Relaxed structures: NbWSe4

Biaxial strain was applied to a sheet of NbWSe4 in its plane. Positive strain is tensile. Only the atoms relaxed in the strained cells.

A sheet of NbWSe4, relaxed in PBE (VASP):
6
Lattice="5.8944 0 0 0 3.4069 0 0 0 16.4164" pbc="T T F"
Se 1.003 1.703 6.501
Se 3.907 0 6.569
Nb 0.057 0 8.208
W 2.894 1.703 8.208
Se 3.907 0 9.846
Se 1.003 1.703 9.914

A sheet of NbWSe4, +0.5% biaxial strain in its plane, relaxed in PBE (VASP):
6
Lattice="5.9243 0 0 0 3.4238 0 0 0 16.4164" pbc="T T F"
Se 1.009 1.712 6.508
Se 3.926 0 6.575
Nb 0.056 0 8.208
W 2.91 1.712 8.208
Se 3.926 0 9.84
Se 1.009 1.712 9.907

A sheet of NbWSe4, +1% biaxial strain in its plane, relaxed in PBE (VASP):
6
Lattice="5.9537 0 0 0 3.4408 0 0 0 16.4164" pbc="T T F"
Se 1.015 1.72 6.516
Se 3.944 0 6.579
Nb 0.054 0 8.208
W 2.927 1.72 8.208
Se 3.944 0 9.836
Se 1.015 1.72 9.899

A sheet of NbWSe4, +1.5% biaxial strain in its plane, relaxed in PBE (VASP):
6
Lattice="5.9832 0 0 0 3.4578 0 0 0 16.4164" pbc="T T F"
Se 1.022 1.729 6.524
Se 3.962 0 6.584
Nb 0.051 0 8.208
W 2.945 1.729 8.208
Se 3.962 0 9.831
Se 1.022 1.729 9.891
